MgCd2SSe2 (Cmc21)

The starting structure is a calculated one from the Alexandria database (agm004751301).

The geometry is from PBEsol (our DFT code, 420 eV cutoff) under symmetry constraints. Single-point runs followed with the hybrid HSE06 (VASP) and TM (VASP). Values from the machine-learned potential PET-OMat-S follow a separate relaxation.

Computing times, on virtual CPUs of a shared Intel Xeon server
Method | k-points | One run
PBEsol (our DFT code) | 4×4×4 | 2 min on 1 CPU
TM (VASP) | 4×4×4 | not given
r2SCAN (VASP) | 4×4×4 | not given
r2SCANh (VASP) | 2×2×2 | not given
HSE06 (VASP) | 2×2×2 | not given
PET-OMat-S | n/a | under 1 s on 1 CPU
One run is the wall time to compute the 12-atom cell from scratch, at fixed geometry with those k-points, plus any analysis of its bands, orbitals and charges, which differs between methods.

The formation energy's elemental references include the S8 molecule. TM is Tao and Mo's meta-GGA, which comes from an expansion of the density matrix. TM typically makes a semiconductor's gap 1.0 eV too narrow.

Property | Method and value
Band gap (eV) | PBEsol gives 1.37, HSE06 gives 2.51, TM gives 1.69
Formation energy (eV/atom) | PBEsol gives −0.829, PET-OMat-S gives −0.863
Volume per atom (Å³) | PBEsol gives 26.18, PET-OMat-S gives 27.50
Bulk modulus (GPa) | PET-OMat-S gives 47
Harmonic-mean electron mass (m_e) | PBEsol gives 0.136
Harmonic-mean hole mass (m_e) | PBEsol gives 0.38

In PBEsol the gap is direct; the valence edge is mainly Se p and S p.

At 0 K, PET-OMat-S finds no imaginary vibration in a supercell of 24 atoms.

data_MgCd2SSe2
_symmetry_space_group_name_H-M 'Cmc21'
_symmetry_Int_Tables_number 36
_cell_length_a 12.631
_cell_length_b 7.272
_cell_length_c 6.842
_cell_angle_alpha 90
_cell_angle_beta 90
_cell_angle_gamma 90
loop_
_atom_site_label
_atom_site_fract_x
_atom_site_fract_y
_atom_site_fract_z
Mg1 0 0.1533 0.9997
S1 0 0.1555 0.6416
Se1 0.1615 0.3283 0.1331
Cd1 0.339 0.1735 0.0185

Mg has 2 S at 2.45 and 2 Se at 2.57 Å; Cd has 1 S at 2.53 and 3 Se at 2.63 to 2.64 Å.